Computed properties of AsPN2F4 (Cm)

AsPN2F4 was derived from BiPN2Cl4 (Cm; itself made from PNF2 by substitution) by replacing Bi by As, then replacing Cl by F.

How was it computed?
GPAW relaxed the cell in PBE+D3(BJ), with GPAW's PBE PAW data sets, plane waves to 850 eV, Gaussian smearing of 0.02 eV, D3(BJ) dispersion. A copy was also relaxed with the machine-learned potential PET-MAD-S 1.6+D3(BJ).

Computing times, on virtual CPUs of a shared server
Method | k-points | One run
PBE+D3(BJ) (GPAW) | 4×4×5 | 2.3 min on 2 CPUs
PET-MAD-S 1.6+D3(BJ) | n/a | under 1 s on 1 CPU
One run is the wall time to compute the 8-atom cell from scratch, at fixed geometry with those k-points, plus any analysis of its bands, orbitals and charges, which differs between methods.

The cell's proportions changed by 35% as it relaxed. The formation energy's elemental references include orthorhombic P.

Where are the atoms?
The crystal is monoclinic (Cm). Its primitive cell in POSCAR format:
AsPN2F4
1.0
4.2594 -0.0053 2.6461
-4.2594 -0.0053 2.6461
0 -4.9626 -0.0235
N P F As
2 1 4 1
Direct
0.8621 0.8621 0.8189
0.1152 0.1152 0.3494
0.851 0.851 0.4992
0.1895 0.4936 0.9157
0.814 0.5352 0.4108
0.4936 0.1895 0.9157
0.5352 0.814 0.4108
0.1394 0.1394 0.0016

As has 2 F at 1.73 and 2 N at 1.72 to 1.73 Å; P has 2 F at 1.57 and 2 N at 1.59 Å.

What does the calculation predict?
Property | PBE+D3(BJ) | PET-MAD-S 1.6+D3(BJ)
Band gap (eV) | 3.73 | n/a
Formation energy (eV/atom) | −1.279 | −1.521
Volume per atom (Å³) | 13.98 | 13.96
Harmonic-mean electron mass (m_e) | 0.939 | n/a

In PBE+D3(BJ) the gap is indirect; the valence edge is mainly N p.

What is known of its stability?
At 0 K, PET-MAD-S 1.6+D3(BJ) finds almost no stiffness against one strain.